Relaxed structures: TiMo5

In TiMo5, a fraction x of the Ti atoms was replaced by Ta. Every composition used one cell of 12 atoms with 2 of these sites, and the atoms and the lattice relaxed.

TiMo5 (P-1), relaxed in r2SCAN:
{"group": "P-1", "cell": {"a": 4.45, "b": 5.224, "c": 5.225, "alpha": 62.65, "beta": 64.85, "gamma": 64.89}, "sites": [["Mo", "1g", 0, 0.5, 0.5], ["Mo", "2i", 0.3294, 0.339, 0.0022], ["Mo", "2i", 0.3365, 0.8352, 0.4914], ["Ti", "1a", 0, 0, 0]]}

TiMo5 (P-1), relaxed in PBEsol:
{"group": "P-1", "cell": {"a": 4.414, "b": 5.187, "c": 5.187, "alpha": 62.76, "beta": 64.83, "gamma": 64.92}, "sites": [["Mo", "1g", 0, 0.5, 0.5], ["Mo", "2i", 0.3302, 0.3378, 0.0019], ["Mo", "2i", 0.336, 0.8349, 0.493], ["Ti", "1a", 0, 0, 0]]}

TiMo5 (P-1), relaxed in r2SCAN+SOC:
{"group": "P-1", "cell": {"a": 4.447, "b": 5.225, "c": 5.227, "alpha": 62.63, "beta": 64.89, "gamma": 64.91}, "sites": [["Mo", "1g", 0, 0.5, 0.5], ["Mo", "2i", 0.3294, 0.339, 0.0023], ["Mo", "2i", 0.3364, 0.8353, 0.4914], ["Ti", "1a", 0, 0, 0]]}

TiMo5 (P-1), relaxed in HSE06:
{"group": "P-1", "cell": {"a": 4.433, "b": 5.204, "c": 5.205, "alpha": 62.36, "beta": 64.88, "gamma": 64.84}, "sites": [["Mo", "1g", 0, 0.5, 0.5], ["Mo", "2i", 0.3287, 0.3401, 0.0024], ["Mo", "2i", 0.337, 0.8357, 0.4897], ["Ti", "1a", 0, 0, 0]]}

TiMo5 (P-1), relaxed in HSE12s:
{"group": "P-1", "cell": {"a": 4.427, "b": 5.198, "c": 5.198, "alpha": 62.29, "beta": 64.86, "gamma": 64.82}, "sites": [["Mo", "1g", 0, 0.5, 0.5], ["Mo", "2i", 0.3284, 0.3407, 0.0025], ["Mo", "2i", 0.3372, 0.8358, 0.4891], ["Ti", "1a", 0, 0, 0]]}

TaTiMo10 (P-1), relaxed in PBEsol:
{"group": "P-1", "cell": {"a": 5.209, "b": 5.209, "c": 7.008, "alpha": 97.65, "beta": 97.6, "gamma": 95.36}, "sites": [["Mo", "2i", 0.003, 0.664, 0.6648], ["Mo", "2i", 0.2505, 0.9213, 0.416], ["Mo", "2i", 0.2509, 0.2511, 0.749], ["Mo", "2i", 0.2524, 0.5794, 0.0863], ["Mo", "2i", 0.4962, 0.8348, 0.833], ["Ta", "1a", 0, 0, 0], ["Ti", "1h", 0.5, 0.5, 0.5]]}

TaTiMo10 (P-1), relaxed in r2SCAN+SOC:
{"group": "P-1", "cell": {"a": 5.243, "b": 5.247, "c": 7.055, "alpha": 97.6, "beta": 97.63, "gamma": 95.37}, "sites": [["Mo", "2i", 0.0778, 0.7496, 0.5844], ["Mo", "2i", 0.1647, 0.5041, 0.1667], ["Mo", "2i", 0.2509, 0.2508, 0.7493], ["Mo", "2i", 0.3363, 0.9963, 0.3351], ["Mo", "2i", 0.4213, 0.7476, 0.9135], ["Ta", "1a", 0, 0, 0], ["Ti", "1h", 0.5, 0.5, 0.5]]}

TaTiMo10 (P-1), relaxed in HSE06:
{"group": "P-1", "cell": {"a": 5.219, "b": 5.223, "c": 7.022, "alpha": 97.56, "beta": 97.54, "gamma": 95.43}, "sites": [["Mo", "2i", 0.0768, 0.7495, 0.5845], ["Mo", "2i", 0.1644, 0.5045, 0.1665], ["Mo", "2i", 0.251, 0.251, 0.7492], ["Mo", "2i", 0.3368, 0.9957, 0.3353], ["Mo", "2i", 0.422, 0.7471, 0.913], ["Ta", "1a", 0, 0, 0], ["Ti", "1h", 0.5, 0.5, 0.5]]}

TaTiMo10 (P-1), relaxed in HSE12s:
{"group": "P-1", "cell": {"a": 5.21, "b": 5.216, "c": 7.012, "alpha": 97.56, "beta": 97.5, "gamma": 95.44}, "sites": [["Mo", "2i", 0.0763, 0.7496, 0.5846], ["Mo", "2i", 0.1643, 0.5047, 0.1663], ["Mo", "2i", 0.251, 0.251, 0.7492], ["Mo", "2i", 0.337, 0.9952, 0.3353], ["Mo", "2i", 0.4224, 0.7469, 0.9128], ["Ta", "1a", 0, 0, 0], ["Ti", "1h", 0.5, 0.5, 0.5]]}

TaMo5 (P-1), relaxed in r2SCAN:
{"group": "P-1", "cell": {"a": 4.49, "b": 5.26, "c": 5.26, "alpha": 62.92, "beta": 64.85, "gamma": 64.77}, "sites": [["Mo", "1g", 0, 0.5, 0.5], ["Mo", "2i", 0.331, 0.001, 0.3375], ["Mo", "2i", 0.3357, 0.4944, 0.8339], ["Ta", "1a", 0, 0, 0]]}

TaMo5 (P-1), relaxed in PBEsol:
{"group": "P-1", "cell": {"a": 4.461, "b": 5.224, "c": 5.226, "alpha": 62.94, "beta": 64.74, "gamma": 64.86}, "sites": [["Mo", "1g", 0, 0.5, 0.5], ["Mo", "2i", 0.3313, 0.3371, 0.0009], ["Mo", "2i", 0.3354, 0.8336, 0.4952], ["Ta", "1a", 0, 0, 0]]}

TaMo5 (P-1), relaxed in r2SCAN+SOC:
{"group": "P-1", "cell": {"a": 4.491, "b": 5.26, "c": 5.26, "alpha": 62.91, "beta": 64.76, "gamma": 64.81}, "sites": [["Mo", "1g", 0, 0.5, 0.5], ["Mo", "2i", 0.3309, 0.3375, 0.001], ["Mo", "2i", 0.3357, 0.8338, 0.4943], ["Ta", "1a", 0, 0, 0]]}

TaMo5 (P-1), relaxed in HSE12s:
{"group": "P-1", "cell": {"a": 4.463, "b": 5.227, "c": 5.232, "alpha": 62.95, "beta": 64.83, "gamma": 64.82}, "sites": [["Mo", "1g", 0, 0.5, 0.5], ["Mo", "2i", 0.3304, 0.0011, 0.3385], ["Mo", "2i", 0.3364, 0.493, 0.8338], ["Ta", "1a", 0, 0, 0]]}
